Ru4Pd4Sb3As (P-43m)

This crystal was built from RuPdP (F-43m) by replacing P by Sb, then replacing 25% of the Sb by As in an ordered pattern.

Method
Structure relaxed by r2SCAN in our DFT code. Relaxed separately: PBEsol (our DFT code), the machine-learned potential PET-OMAD-S and optB86b-vdW (VASP).

Computing times, on virtual CPUs of a shared AMD EPYC server
Method | k-points | One run
r2SCAN (our DFT code) | 5×5×5 | 46 s on 1 CPU
PBEsol (our DFT code) | 5×5×5 | 31 s on 1 CPU
optB86b-vdW (VASP) | 5×5×5 | not given
r2SCAN+SOC (our DFT code) | 5×5×5 | 78 s on 2 CPUs
MS-B86bl (VASP) | 5×5×5 | not given
PET-OMAD-S | n/a | under 1 s on 1 CPU
One run is the wall time to compute the 12-atom cell from scratch, at fixed geometry with those k-points, plus any analysis of its bands, orbitals and charges, which differs between methods.

The density of states is a broadened average over interpolated bands, and can be 20% or more from the value at the Fermi level itself.

Structure
Cubic, P-43m (No. 215), with a = 5.981 Å
As 1b (1/2, 1/2, 1/2)
Sb 3d (0, 0, 1/2)
Ru 4e (0.262, 0.262, 0.262)
Pd 4e (0.253, 0.253, 0.747)

Properties
Property | Method and value
Formation energy (eV/atom) | r2SCAN gives −0.111, PBEsol gives −0.060, PET-OMAD-S gives −0.054, optB86b-vdW gives −0.010
Volume per atom (Å³) | r2SCAN gives 17.83, PBEsol gives 17.53, PET-OMAD-S gives 17.52, optB86b-vdW gives 17.94
Bulk modulus (GPa) | r2SCAN gives 166, PBEsol gives 173, PET-OMAD-S gives 166
Density of states within 0.4 eV of E_F (states/eV per atom) | r2SCAN gives 0.56, PBEsol gives 0.58, optB86b-vdW gives 0.60
Shear modulus (GPa) | r2SCAN gives 52, PBEsol gives 53, PET-OMAD-S gives 54
Debye temperature from elasticity (K) | r2SCAN gives 294, PBEsol gives 298, PET-OMAD-S gives 299

It has no band gap in r2SCAN, and the states at the Fermi level are mainly Ru d.

Stability
At 0 K, PBEsol finds no imaginary vibration at the zone centre. Its r2SCAN energy of mixing from RuPdSb and RuPdAs in the F-43m structure is +5 meV/atom.